Relaxed structures: CaLaZn

Films of CaLaZn with (100) faces were cut to different thicknesses. Each has the bulk's composition, and bare surfaces. The in-plane lattice was held at the bulk's, and all atoms relaxed.

The (100) surface of CaLaZn (I4mm), 3.6 Å film, relaxed in r2SCAN:
6
Lattice="3.6623 0 0 0 13.7024 0 0 0 14.7997" pbc="T T F"
La 1.831 10.163 5.78
Zn 1.831 2.536 6.86
Ca 0 13.437 7.304
Ca 1.831 6.586 7.496
Zn 0 9.387 7.94
La 0 3.312 9.02

The (100) surface of CaLaZn (I4mm), 3.6 Å film, relaxed in PBEsol:
6
Lattice="3.6061 0 0 0 13.3694 0 0 0 14.7997" pbc="T T F"
La 1.803 9.899 5.842
Zn 1.803 2.545 6.766
Ca 1.803 6.371 7.438
Ca 0 13.056 7.362
Zn 0 9.23 8.034
La 0 3.215 8.958

The (100) surface of CaLaZn (I4mm), 5.4 Å film, relaxed in r2SCAN:
9
Lattice="3.6623 0 0 0 13.7024 0 0 0 16.5994" pbc="T T F"
Zn 1.831 2.268 6.394
Ca 1.831 6.68 6.49
La 1.831 10.443 6.837
Ca 0 0.095 8.3
La 0 3.757 8.3
Zn 0 8.371 8.3
La 1.831 10.443 9.763
Ca 1.831 6.68 10.11
Zn 1.831 2.268 10.205

The (100) surface of CaLaZn (I4mm), 5.4 Å film, relaxed in PBEsol:
9
Lattice="3.6061 0 0 0 13.3694 0 0 0 16.5994" pbc="T T F"
Zn 1.803 2.226 6.429
Ca 1.803 6.499 6.48
La 1.803 10.194 6.85
Ca 0 0.072 8.3
La 0 3.72 8.3
Zn 0 8.132 8.3
La 1.803 10.194 9.749
Ca 1.803 6.499 10.12
Zn 1.803 2.226 10.171

The (100) surface of CaLaZn (I4mm), 7.2 Å film, relaxed in r2SCAN:
12
Lattice="3.6623 0 0 0 13.7024 0 0 0 18.3991" pbc="T T F"
La 1.831 10.245 6.42
Zn 1.831 2.877 6.649
Ca 1.831 6.335 6.738
Ca 0 0.173 7.954
Zn 0 8.365 8.073
La 0 3.723 8.88
La 1.831 10.574 9.52
Zn 1.831 1.514 10.326
Ca 1.831 7.024 10.445
Zn 0 9.728 11.75
Ca 0 13.186 11.662
La 0 3.394 11.979

The (100) surface of CaLaZn (I4mm), 7.2 Å film, relaxed in PBEsol:
12
Lattice="3.6061 0 0 0 13.3694 0 0 0 18.3991" pbc="T T F"
La 1.803 10.023 6.51
Zn 1.803 2.788 6.668
Ca 1.803 6.182 6.749
Ca 0 0.142 7.933
Zn 0 8.145 8.159
La 0 3.668 8.879
La 1.803 10.352 9.52
Zn 1.803 1.46 10.24
Ca 1.803 6.827 10.466
Zn 0 9.473 11.732
Ca 0 12.867 11.65
La 0 3.338 11.889

The (100) surface of CaLaZn (I4mm), 9.0 Å film, relaxed in r2SCAN:
15
Lattice="3.6623 0 0 0 13.7024 0 0 0 20.1988" pbc="T T F"
Zn 1.831 2.166 6.462
Ca 1.831 6.691 6.516
La 1.831 10.532 6.679
Zn 0 8.593 8.124
Ca 0 0.066 8.203
La 0 3.726 8.411
Zn 1.831 1.788 10.099
Ca 1.831 6.866 10.099
La 1.831 10.518 10.099
La 0 3.726 11.788
Ca 0 0.066 11.996
Zn 0 8.593 12.074
La 1.831 10.532 13.52
Zn 1.831 2.166 13.736
Ca 1.831 6.691 13.683

The (100) surface of CaLaZn (I4mm), 9.0 Å film, relaxed in PBEsol:
15
Lattice="3.6061 0 0 0 13.3694 0 0 0 20.1988" pbc="T T F"
Zn 1.803 2.143 6.507
Ca 1.803 6.499 6.534
La 1.803 10.285 6.726
Ca 0 0.046 8.219
Zn 0 8.363 8.18
La 0 3.673 8.431
Zn 1.803 1.739 10.099
Ca 1.803 6.666 10.099
La 1.803 10.289 10.099
La 0 3.673 11.768
Ca 0 0.046 11.98
Zn 0 8.363 12.019
La 1.803 10.285 13.473
Zn 1.803 2.143 13.692
Ca 1.803 6.499 13.665
